Relaxed structures: Mg3RuRh2Sn3

Films of Mg3RuRh2Sn3 with (10-10) faces were cut to different thicknesses. Each has the bulk's composition, and bare surfaces. Indices refer to the conventional cell of the ordered crystal (P-62m). The in-plane lattice was held at the bulk's, and all atoms relaxed.

Mg3RuRh2Sn3 (P-62m), relaxed in PBEsol:
{"group": "P-62m", "cell": {"a": 7.519, "c": 3.247}, "sites": [["Mg", "3f", 0, 0.6155, 0], ["Rh", "2d", "1/3", "2/3", 0.5], ["Ru", "1a", 0, 0, 0], ["Sn", "3g", 0, 0.2858, 0.5]]}

Mg3RuRh2Sn3 (P-62m), relaxed in r2SCAN+D3(BJ)-ATM:
{"group": "P-62m", "cell": {"a": 7.52, "c": 3.251}, "sites": [["Mg", "3f", 0, 0.6158, 0], ["Rh", "2d", "1/3", "2/3", 0.5], ["Ru", "1a", 0, 0, 0], ["Sn", "3g", 0, 0.2861, 0.5]]}

The (10-10) surface of Mg3RuRh2Sn3 (P-62m), 6.5 Å film, relaxed in r2SCAN:
9
Lattice="3.272 0 0 0 7.5393 0 0 0 18.0078" pbc="T T F"
Mg 0 2.095 6.473
Rh 1.636 0.046 7.021
Sn 1.636 4.889 7.02
Sn 1.636 1.735 9.004
Ru 0 3.867 9.004
Mg 0 6.726 9.004
Rh 1.636 0.046 10.986
Sn 1.636 4.889 10.988
Mg 0 2.095 11.535

The (10-10) surface of Mg3RuRh2Sn3 (P-62m), 6.5 Å film, relaxed in PBEsol:
9
Lattice="3.2467 0 0 0 7.5192 0 0 0 18.0078" pbc="T T F"
Mg 0 2.091 6.461
Rh 1.623 0.041 7.028
Sn 1.623 4.884 7.025
Sn 1.623 1.729 9.004
Ru 0 3.857 9.004
Mg 0 6.698 9.004
Rh 1.623 0.041 10.98
Sn 1.623 4.884 10.983
Mg 0 2.091 11.547

The (10-10) surface of Mg3RuRh2Sn3 (P-62m), 6.5 Å film, relaxed in r2SCAN+D3(BJ)-ATM:
9
Lattice="3.2508 0 0 0 7.5203 0 0 0 18.0078" pbc="T T F"
Mg 0 2.099 6.472
Rh 1.625 0.043 7.021
Sn 1.625 4.872 7.011
Sn 1.625 1.728 9.004
Ru 0 3.86 9.004
Mg 0 6.702 9.004
Rh 1.625 0.043 10.987
Sn 1.625 4.872 10.997
Mg 0 2.099 11.536

The (10-10) surface of Mg3RuRh2Sn3 (P-62m), 13.0 Å film, relaxed in r2SCAN:
18
Lattice="3.272 0 0 0 7.5393 0 0 0 24.5196" pbc="T T F"
Mg 0 2.049 6.502
Rh 1.636 0.014 7.009
Sn 1.636 4.887 7.02
Sn 1.636 1.661 9.033
Ru 0 3.809 8.966
Mg 0 6.706 9.028
Sn 1.636 4.88 10.821
Rh 1.636 0.032 11.212
Mg 0 2.349 11.516
Mg 0 6.119 13.004
Rh 1.636 3.802 13.308
Sn 1.636 1.11 13.699
Mg 0 2.937 15.492
Sn 1.636 5.431 15.487
Ru 0 0.039 15.554
Sn 1.636 1.117 17.499
Rh 1.636 3.784 17.511
Mg 0 5.819 18.018

The (10-10) surface of Mg3RuRh2Sn3 (P-62m), 13.0 Å film, relaxed in PBEsol:
18
Lattice="3.2467 0 0 0 7.5192 0 0 0 24.5196" pbc="T T F"
Mg 0 2.05 6.496
Rh 1.623 0.012 7.028
Sn 1.623 4.885 7.03
Sn 1.623 1.657 9.043
Ru 0 3.799 8.968
Mg 0 6.682 9.04
Sn 1.623 4.861 10.825
Rh 1.623 0.03 11.215
Mg 0 2.34 11.519
Mg 0 6.1 13.001
Rh 1.623 3.789 13.305
Sn 1.623 1.102 13.694
Mg 0 2.923 15.479
Sn 1.623 5.417 15.476
Ru 0 0.04 15.551
Sn 1.623 1.126 17.49
Rh 1.623 3.771 17.492
Mg 0 5.81 18.023

The (10-10) surface of Mg3RuRh2Sn3 (P-62m), 13.0 Å film, relaxed in r2SCAN+D3(BJ)-ATM:
18
Lattice="3.2508 0 0 0 7.5203 0 0 0 24.5196" pbc="T T F"
Mg 0 2.057 6.506
Rh 1.625 0.014 7.013
Sn 1.625 4.871 7.019
Sn 1.625 1.654 9.04
Ru 0 3.801 8.973
Mg 0 6.684 9.033
Sn 1.625 4.867 10.829
Rh 1.625 0.03 11.212
Mg 0 2.343 11.515
Mg 0 6.103 13.004
Rh 1.625 3.791 13.308
Sn 1.625 1.107 13.691
Ru 0 0.041 15.547
Mg 0 2.923 15.487
Sn 1.625 5.414 15.48
Sn 1.625 1.111 17.5
Rh 1.625 3.774 17.506
Mg 0 5.818 18.013

The (10-10) surface of Mg3RuRh2Sn3 (P-62m), 19.5 Å film, relaxed in r2SCAN:
27
Lattice="3.272 0 0 0 7.5393 0 0 0 31.0315" pbc="T T F"
Mg 0 2.039 6.494
Rh 1.636 0.01 7.012
Sn 1.636 4.884 7.011
Sn 1.636 1.667 9.025
Ru 0 3.814 8.958
Mg 0 6.703 9.03
Sn 1.636 4.87 10.83
Rh 1.636 0.024 11.182
Mg 0 2.337 11.51
Mg 0 6.101 13.003
Rh 1.636 3.781 13.312
Sn 1.636 1.094 13.674
Mg 0 2.911 15.516
Sn 1.636 5.379 15.516
Ru 0 7.531 15.516
Sn 1.636 1.094 17.358
Rh 1.636 3.781 17.719
Mg 0 6.101 18.028
Mg 0 2.337 19.521
Rh 1.636 0.024 19.85
Sn 1.636 4.87 20.202
Sn 1.636 1.667 22.006
Mg 0 6.703 22.001
Ru 0 3.814 22.073
Rh 1.636 0.01 24.019
Sn 1.636 4.884 24.021
Mg 0 2.039 24.537

The (10-10) surface of Mg3RuRh2Sn3 (P-62m), 19.5 Å film, relaxed in PBEsol:
27
Lattice="3.2467 0 0 0 7.5192 0 0 0 31.0315" pbc="T T F"
Mg 0 2.039 6.496
Rh 1.623 0.006 7.041
Sn 1.623 4.881 7.028
Sn 1.623 1.664 9.044
Ru 0 3.805 8.971
Mg 0 6.68 9.052
Sn 1.623 4.854 10.843
Rh 1.623 0.025 11.195
Mg 0 2.332 11.522
Mg 0 6.083 13.01
Rh 1.623 3.77 13.32
Sn 1.623 1.09 13.678
Mg 0 2.902 15.516
Sn 1.623 5.363 15.516
Ru 0 7.509 15.516
Sn 1.623 1.09 17.353
Rh 1.623 3.77 17.711
Mg 0 6.083 18.021
Mg 0 2.332 19.51
Rh 1.623 0.025 19.836
Sn 1.623 4.854 20.188
Sn 1.623 1.664 21.988
Mg 0 6.68 21.98
Ru 0 3.805 22.06
Rh 1.623 0.006 23.991
Sn 1.623 4.881 24.003
Mg 0 2.039 24.535

The (10-10) surface of Mg3RuRh2Sn3 (P-62m), 19.5 Å film, relaxed in r2SCAN+D3(BJ)-ATM:
27
Lattice="3.2508 0 0 0 7.5203 0 0 0 31.0315" pbc="T T F"
Mg 0 2.046 6.508
Rh 1.625 0.009 7.026
Sn 1.625 4.869 7.017
Sn 1.625 1.661 9.041
Ru 0 3.806 8.972
Mg 0 6.682 9.044
Sn 1.625 4.857 10.844
Rh 1.625 0.023 11.191
Mg 0 2.332 11.518
Mg 0 6.086 13.011
Rh 1.625 3.771 13.319
Sn 1.625 1.092 13.675
Mg 0 2.901 15.516
Sn 1.625 5.362 15.516
Ru 0 7.512 15.516
Sn 1.625 1.092 17.357
Rh 1.625 3.771 17.712
Mg 0 6.086 18.02
Mg 0 2.332 19.514
Rh 1.625 0.023 19.841
Sn 1.625 4.857 20.187
Sn 1.625 1.661 21.991
Mg 0 6.682 21.988
Ru 0 3.806 22.06
Rh 1.625 0.009 24.006
Sn 1.625 4.869 24.015
Mg 0 2.046 24.524
